Crystal record: TaNb2W3 (C2/m)

This crystal was derived from TiNb2W3 (Amm2; itself made from Nb by substitution) by replacing Ti by Ta, then rearranging the Ta and Nb atoms into a pattern of space group C2/m.

Method
We optimised the atoms and lattice with plane-wave r2SCAN in VASP, keeping the symmetry. For comparison we relaxed it with PBEsol (VASP) and the machine-learned potential PET-OMat-S.

Computing times, on virtual CPUs of a shared Intel Xeon server
Method | k-points | One run
r2SCAN (VASP) | 7×7×5 | not given
r2SCAN (GPAW) | 7×7×5 | 15 min on 8 CPUs
PBEsol (VASP) | 7×7×5 | not given
PET-OMat-S | n/a | under 1 s on 1 CPU
One run is the wall time to compute the 12-atom cell from scratch, at fixed geometry with those k-points, plus any analysis of its bands, orbitals and charges, which differs between methods.

The density of states is a broadened average over interpolated bands, and can be 20% or more from the value at the Fermi level itself.

Structure
Monoclinic, C2/m (No. 12), with a = 6.448 Å, b = 9.140 Å, c = 7.047 Å, β = 103.3°
Ta 4i (0.082, 0, 0.828)
Nb 4i (0.419, 0, 0.172), 4h (0, 0.249, 1/2)
W 8j (0.165, 0.250, 0.160), 4i (0.251, 0, 0.500)

Properties
Property | Method and value
Formation energy (eV/atom) | r2SCAN gives −0.067, PBEsol gives −0.074, PET-OMat-S gives −0.048
Volume per atom (Å³) | r2SCAN gives 16.84, PBEsol gives 16.49, PET-OMat-S gives 17.13
Bulk modulus (GPa) | PET-OMat-S gives 227
Density of states within 0.4 eV of E_F (states/eV per atom) | r2SCAN gives 0.68, PBEsol gives 0.68

It has no band gap in r2SCAN, and the states at the Fermi level are mainly W d and Nb d.

Stability
At 0 K, PET-OMat-S finds no imaginary vibration in a supercell of 48 atoms. In r2SCAN another ordering, of space group P2/m, lies 8 meV/atom lower.